Relaxed structures: Sr2PdPt3Sb4

One point defect at a time was put into Sr2PdPt3Sb4: Sb-on-Sr antisite; Pd-on-Sb antisite (site 3 of 3). The perfect cell has 30 atoms. Its lattice was held, and the atoms relaxed.

Sr2PdPt3Sb4 (P-4m2), relaxed in r2SCAN:
{"group": "P-4m2", "cell": {"a": 4.708, "c": 10.563}, "sites": [["Pd", "1a", 0, 0, 0], ["Pt", "1b", 0.5, 0.5, 0], ["Pt", "2g", 0, 0.5, 0.3767], ["Sb", "1c", 0.5, 0.5, 0.5], ["Sb", "1d", 0, 0, 0.5], ["Sb", "2g", 0, 0.5, 0.1266], ["Sr", "2g", 0, 0.5, 0.7593]]}

Sr2PdPt3Sb4 (P-4m2), relaxed in PBEsol:
{"group": "P-4m2", "cell": {"a": 4.66, "c": 10.541}, "sites": [["Pd", "1a", 0, 0, 0], ["Pt", "1b", 0.5, 0.5, 0], ["Pt", "2g", 0, 0.5, 0.3744], ["Sb", "1c", 0.5, 0.5, 0.5], ["Sb", "1d", 0, 0, 0.5], ["Sb", "2g", 0, 0.5, 0.1263], ["Sr", "2g", 0, 0.5, 0.7596]]}

A neutral Sb-on-Sr antisite in Sr2PdPt3Sb4 (P-4m2), 30-atom cell, relaxed in r2SCAN:
30
Lattice="4.7077 4.7077 0 -9.4155 4.7077 0 0 0 10.563" pbc="T T T"
Pd -4.708 4.708 0.011
Pt -2.354 7.062 0.023
Pd 0.048 0.163 0.094
Pt 2.167 2.316 0.08
Pt -2.167 2.392 0.08
Pd -0.048 4.545 0.094
Sb -6.994 4.651 1.401
Sb 2.354 4.708 1.354
Sb -2.421 4.764 1.401
Sb 0 2.354 1.803
Sr 0.021 7.037 2.58
Sr -4.729 7.086 2.58
Pt -6.984 4.637 4.033
Pt 2.354 4.708 3.981
Pt -2.431 4.778 4.033
Sb -2.36 2.362 5.221
Sb -9.404 4.705 5.212
Sb -0.011 4.71 5.212
Sb -7.056 7.054 5.221
Sb -4.708 4.708 5.412
Sb -2.354 7.062 5.407
Pt 0 2.354 6.448
Pt 0.049 7.007 6.654
Pt -4.756 7.116 6.654
Sr 2.354 4.708 7.986
Sr -7.044 4.686 8.063
Sr -2.372 4.729 8.063
Sb 0 2.354 9.024
Sb 0.075 6.993 9.317
Sb -4.782 7.13 9.317

A neutral Sb-on-Sr antisite in Sr2PdPt3Sb4 (P-4m2), 30-atom cell, relaxed in PBEsol:
30
Lattice="4.6605 4.6605 0 -9.3209 4.6605 0 0 0 10.5413" pbc="T T T"
Pd -4.66 4.66 0.004
Pt -2.33 6.991 0.013
Pd 0.053 0.157 0.085
Pt 2.154 2.286 0.076
Pt -2.154 2.374 0.076
Pd -0.053 4.503 0.085
Sb 2.33 4.66 1.335
Sb -6.922 4.603 1.397
Sb -2.399 4.717 1.397
Sb 0 2.33 1.843
Sr -4.68 7.015 2.57
Sr 0.02 6.966 2.57
Pt 2.33 4.66 3.933
Pt -6.915 4.59 4.005
Pt -2.406 4.731 4.005
Sb -2.336 2.336 5.206
Sb -9.313 4.656 5.2
Sb -0.008 4.665 5.2
Sb -6.985 6.985 5.206
Sb -4.66 4.66 5.406
Sb -2.33 6.991 5.404
Pt 0 2.33 6.459
Pt 0.053 6.936 6.666
Pt -4.713 7.045 6.666
Sr -6.974 4.641 8.048
Sr -2.347 4.68 8.048
Sr 2.33 4.66 7.97
Sb 0 2.33 9.015
Sb 0.077 6.918 9.303
Sb -4.738 7.063 9.303

A neutral Pd-on-Sb antisite (site 3 of 3) in Sr2PdPt3Sb4 (P-4m2), 30-atom cell, relaxed in r2SCAN:
30
Lattice="4.7077 4.7077 0 -9.4155 4.7077 0 0 0 10.563" pbc="T T T"
Pt -2.679 2.386 0.065
Pd -0.028 5.035 0.06
Pt -6.736 7.029 0.065
Pd -4.679 9.088 0.06
Sb 2.354 4.708 1.214
Sb -7.078 4.715 1.309
Sb -2.337 4.7 1.309
Sr 0 2.354 2.396
Sr -4.729 2.377 2.593
Sr -4.687 7.038 2.593
Pt 2.354 4.708 3.888
Pt -7.08 4.735 3.964
Pt -2.335 4.681 3.964
Sb -0.02 0.041 5.269
Sb -2.316 2.329 5.273
Sb 2.316 2.379 5.273
Sb -4.708 4.708 5.271
Sb 0.02 4.667 5.269
Sb -2.354 7.062 5.263
Pt 0.021 7.031 6.492
Pt -4.729 7.092 6.492
Pt 0 2.354 6.726
Sr -2.18 4.523 8.069
Sr -7.235 4.892 8.069
Sr 2.354 4.708 8.155
Sb -4.847 2.496 9.092
Sb -4.568 6.92 9.092
Pd 0 2.354 9.548
Pd -4.708 4.708 10.529
Pt -2.354 7.062 10.523

A neutral Pd-on-Sb antisite (site 3 of 3) in Sr2PdPt3Sb4 (P-4m2), 30-atom cell, relaxed in PBEsol:
30
Lattice="4.6605 4.6605 0 -9.3209 4.6605 0 0 0 10.5413" pbc="T T T"
Pt -2.62 2.364 0.041
Pd -0.033 4.97 0.047
Pt -6.701 6.957 0.041
Pd -4.627 9.011 0.047
Sb 2.33 4.66 1.209
Sb -7.002 4.663 1.311
Sb -2.319 4.658 1.311
Sr 0 2.33 2.382
Sr -4.672 2.35 2.579
Sr -4.649 6.971 2.579
Pt -2.309 4.632 3.936
Pt -7.012 4.689 3.936
Pt 2.33 4.66 3.853
Sb -2.33 6.991 5.247
Sb -0.023 0.049 5.263
Sb -2.283 2.304 5.267
Sb 2.283 2.357 5.267
Sb 0.023 4.611 5.263
Sb -4.66 4.66 5.253
Pt -4.683 7.021 6.495
Pt 0.022 6.961 6.495
Pt 0 2.33 6.78
Sr -2.158 4.486 8.052
Sr 2.33 4.66 8.145
Sr -7.163 4.835 8.052
Sb -4.791 2.472 9.076
Sb -4.53 6.849 9.076
Pd 0 2.33 9.543
Pd -4.66 4.66 10.52
Pt -2.33 6.991 10.513
